Cubic LaLuB12 from first principles

This crystal was modelled from YB6 (Pm-3m) by replacing Y by Lu, then replacing 50% of the Lu by La in an ordered pattern.

We optimised the atoms and lattice with plane-wave r2SCAN in VASP, keeping the symmetry. For comparison we relaxed it with PBEsol (GPAW) and the machine-learned potential PET-OMAD-S.

Computing times, on virtual CPUs of a shared Intel Xeon server
Method | k-points | One run
r2SCAN (VASP) | 8×8×8 | not given
r2SCAN (GPAW) | 8×8×8 | 2.7 min on 4 CPUs
PBEsol (GPAW) | 8×8×8 | 2.8 min on 2 CPUs
SCAN (GPAW) | 8×8×8 | 5.1 min on 2 CPUs
PET-OMAD-S | n/a | under 1 s on 1 CPU
One run is the wall time to compute the 14-atom cell from scratch, at fixed geometry with those k-points, plus any analysis of its bands, orbitals and charges, which differs between methods.

A machine-learned potential finds that this structure, once disturbed, distorts and gains at least 6 meV per atom. The density of states is a broadened average over interpolated bands, and can be 20% or more from the value at the Fermi level itself.

The crystal is cubic (Fm-3m). Its primitive cell in extended XYZ format, in Å:
14
Lattice="4.1122 0 4.1122 0 4.1122 4.1122 -4.1122 0 4.1122" pbc="T T T"
B -0.819 2.056 6.168
B 3.293 2.056 6.168
B -3.293 2.056 6.168
B 0.819 2.056 6.168
B -2.056 2.056 7.406
B 2.056 2.056 7.406
B -2.056 2.056 4.931
B 2.056 2.056 4.931
B -2.056 0.819 6.168
B 2.056 0.819 6.168
B -2.056 3.293 6.168
B 2.056 3.293 6.168
La 0 0 0
Lu 0 0 4.112

Formation energy (eV/atom): r2SCAN gives −0.485, PBEsol gives −0.414, PET-OMAD-S gives −0.264
Volume per atom (Å³): r2SCAN gives 9.93, PBEsol gives 9.82, PET-OMAD-S gives 9.86
Density of states within 0.4 eV of E_F (states/eV per atom): r2SCAN gives 0.13, PBEsol gives 0.13

It has no band gap in r2SCAN.

At 0 K, PET-OMAD-S finds it unstable against strain.